Relaxed structures: Li8NbO6

The amount of S in Li8NbO6 was varied, by putting it in place of one O atom in cells of 60 and 15 atoms. In each cell the atoms and the lattice relaxed.

Li8NbO6 (R-3), relaxed in r2SCAN:
{"group": "R-3", "cell": {"a": 5.4, "c": 15.307}, "sites": [["Li", "6c", 0, 0, 0.3419], ["Li", "18f", 0.0155, 0.3708, 0.8797], ["Nb", "3a", 0, 0, 0], ["O", "18f", 0.0091, 0.3145, 0.0809]]}

Li8NbO6 (R-3), relaxed in PBEsol:
{"group": "R-3", "cell": {"a": 5.393, "c": 15.313}, "sites": [["Li", "6c", 0, 0, 0.3413], ["Li", "18f", 0.0152, 0.3707, 0.8801], ["Nb", "3a", 0, 0, 0], ["O", "18f", 0.0086, 0.3139, 0.0804]]}

Li8NbO6 (R-3), relaxed in HSE06:
{"group": "R-3", "cell": {"a": 5.391, "c": 15.268}, "sites": [["Li", "6c", 0, 0, 0.3424], ["Li", "18f", 0.0161, 0.6439, 0.8799], ["Nb", "3a", 0, 0, 0], ["O", "18f", 0.0092, 0.6959, 0.0805]]}

S substituting for O in Li8NbO6 (R-3), 4.17% S, relaxed in r2SCAN:
60
Lattice="5.5711 3.1875 5.0662 -5.5273 3.1245 5.2693 -0.0617 -6.1979 5.1308" pbc="T T T"
Li 0.977 1.439 3.245
Li 0.688 -1.409 3.277
Li -1.673 0.095 3.297
O -1.092 -1.615 3.924
O 1.942 -0.04 3.887
O -0.755 1.662 3.959
Li 2.81 1.627 4.946
Li -0.103 -3.001 5.107
Nb 2.732 -1.501 5.091
Li -2.365 1.424 5.083
Nb 5.45 3.182 5.138
Li 0.14 0.159 5.234
Nb 0.042 3.163 5.196
O 0.769 -4.704 6.435
O -1.902 -2.901 6.378
O 1.047 -1.418 6.354
O 3.632 -0.115 6.353
O -1.931 -0.014 6.413
O 0.802 1.687 6.446
O 3.728 3.225 6.386
O -1.605 3.214 6.489
O -4.909 1.708 6.595
Li 1.627 -3.142 6.946
Li -1.024 -4.503 6.959
Li -0.723 -1.411 6.951
Li 1.85 0.236 6.998
Li -3.757 0.262 6.988
Li 4.384 1.505 6.992
Li -3.517 3.08 6.961
Li 2.001 3.091 7.029
Li -1.036 1.506 7.099
Li -1.698 -2.948 8.309
Li 3.452 -3.011 8.357
Li 1.077 -1.402 8.406
Li 3.679 -0.129 8.441
Li -4.608 -1.229 8.506
Li -1.898 -0.139 8.492
Li 0.738 1.654 8.479
Li -1.74 3.256 8.491
Li 0.851 4.432 8.528
O 4.665 -1.619 8.973
O -0.714 -1.544 9.024
O 2.005 3.011 9.002
O 1.686 -3.078 9.072
O 1.879 0.171 9.055
O -3.682 0.267 9.131
O -1.074 1.556 9.126
O -0.958 4.806 9.126
S -3.648 -3.118 9.188
Li 0.037 0.031 10.104
Li 2.617 -1.629 10.339
Nb 2.774 1.659 10.252
Li -0.175 3.159 10.519
Li -2.733 -1.423 10.554
O 0.832 -1.593 11.511
O 1.04 1.733 11.502
O -2.021 0.145 11.614
Li 1.721 -0.014 12.005
Li -0.947 -1.297 12.215
Li -0.764 1.486 12.18

S substituting for O in Li8NbO6 (R-3), 4.17% S, relaxed in PBEsol:
60
Lattice="5.5317 3.1488 5.0639 -5.5034 3.138 5.2511 -0.0245 -6.2184 5.1482" pbc="T T T"
Li 0.973 1.411 3.242
Li 0.702 -1.436 3.292
Li -1.675 0.1 3.296
O -1.091 -1.604 3.944
O 1.933 -0.061 3.912
O -0.764 1.661 3.952
Li 2.771 1.617 4.976
Li -0.107 -3.066 5.108
Nb 2.733 -1.526 5.103
Li -2.4 1.393 5.07
Nb 5.408 3.135 5.134
Li 0.141 0.139 5.214
Nb 0.032 3.148 5.184
O 0.777 -4.763 6.432
O -1.867 -2.942 6.378
O 1.07 -1.454 6.363
O 3.625 -0.138 6.358
O -1.914 -0.047 6.406
O 0.807 1.675 6.429
O 3.719 3.185 6.375
O -1.605 3.2 6.475
O -4.864 1.684 6.58
Li -0.704 -1.447 6.944
Li -3.5 3.056 6.903
Li -1 -4.521 6.975
Li 1.635 -3.183 6.954
Li -3.728 0.249 7.01
Li 1.839 0.218 6.996
Li 4.374 1.475 6.987
Li 1.987 3.076 7.017
Li -1.027 1.49 7.083
Li -1.664 -2.974 8.314
Li 3.461 -3.038 8.372
Li 1.091 -1.428 8.426
Li 3.673 -0.166 8.419
Li -4.583 -1.256 8.527
Li -1.873 -0.166 8.494
Li 0.738 1.642 8.492
Li -1.743 3.254 8.481
Li 0.846 4.405 8.491
O -0.701 -1.572 9.044
O 4.636 -1.643 8.994
O 1.991 3.007 9.003
O 1.703 -3.115 9.078
O -3.655 0.239 9.136
O 1.886 0.16 9.057
O -1.078 1.55 9.12
O -0.94 4.818 9.118
S -3.607 -3.128 9.197
Li 0.04 -0.002 10.137
Nb 2.768 1.618 10.248
Li 2.693 -1.65 10.33
Li -2.69 -1.421 10.525
Li -0.135 3.174 10.508
O 0.861 -1.638 11.514
O 1.066 1.678 11.477
O -1.987 0.123 11.596
Li 1.76 -0.067 12.002
Li -0.919 -1.321 12.206
Li -0.747 1.474 12.155

S substituting for O in Li8NbO6 (R-3), 16.7% S, relaxed in r2SCAN:
15
Lattice="5.8632 0.0677 -0.2314 -2.8589 4.689 0.1466 -3.0802 -1.5572 5.4891" pbc="T T T"
Nb 5.653 0.061 -0.065
Li 2.135 0.072 1.302
O 4.046 0.156 1.261
O 0.719 1.507 1.387
O -2.226 3.251 1.495
Li 1.76 3.028 1.909
Li -1.052 1.791 1.985
Li 0.803 1.289 3.35
Li -2.051 0.236 3.428
Li -1.939 3.266 3.436
O 1.951 -0.085 4.177
O -1.017 1.698 4.223
S -3.963 3.068 4.485
Li 0.122 0.31 5.357
Li -2.688 1.258 5.358

S substituting for O in Li8NbO6 (R-3), 16.7% S, relaxed in PBEsol:
15
Lattice="5.8407 0.0054 -0.2176 -2.8996 4.7009 0.0934 -3.0392 -1.5714 5.4793" pbc="T T T"
Nb 5.631 -0.01 -0.063
O 4.041 0.066 1.242
Li 2.116 -0.002 1.3
O 0.698 1.454 1.354
O -2.229 3.232 1.455
Li 1.764 2.965 1.857
Li -1.065 1.783 1.987
Li 0.808 1.228 3.317
Li -2.085 0.211 3.421
Li -1.969 3.275 3.389
O 1.931 -0.105 4.181
O -1.021 1.709 4.18
S -3.983 3.093 4.433
Li 0.212 0.239 5.348
Li -2.734 1.243 5.346

S substituting for O in Li8NbO6 (R-3), 16.7% S, relaxed in HSE06:
15
Lattice="5.8499 0.0745 -0.2369 -2.8466 4.6732 0.1544 -3.0803 -1.551 5.4888" pbc="T T T"
Nb 5.638 0.068 -0.065
Li 2.14 0.089 1.291
O 4.038 0.169 1.261
O 0.714 1.501 1.386
O -2.225 3.249 1.501
Li 1.748 3.024 1.911
Li -1.052 1.796 1.966
Li 0.792 1.285 3.349
Li -2.028 0.241 3.426
Li -1.936 3.252 3.444
O 1.936 -0.089 4.188
O -1.016 1.695 4.24
S -3.961 3.049 4.494
Li 0.116 0.323 5.351
Li -2.674 1.247 5.354
